Relaxed structures: TiSi

In TiSi, every Si atom was replaced by B or Cu. Each began in the structure of TiSi, and the atoms and the lattice relaxed within its symmetry.

TiB (Pnma), relaxed in PBEsol (VASP):
{"group": "Pnma", "cell": {"a": 6.061, "b": 3.034, "c": 4.526}, "sites": [["B", "4c", 0.0302, 0.25, 0.6002], ["Ti", "4c", 0.1773, 0.25, 0.1219]]}

TiCu (Pnma), relaxed in PBEsol (VASP):
{"group": "Pnma", "cell": {"a": 5.103, "b": 4.165, "c": 5.249}, "sites": [["Cu", "4c", 0.0678, 0.25, 0.6274], ["Ti", "4c", 0.1434, 0.25, 0.1363]]}
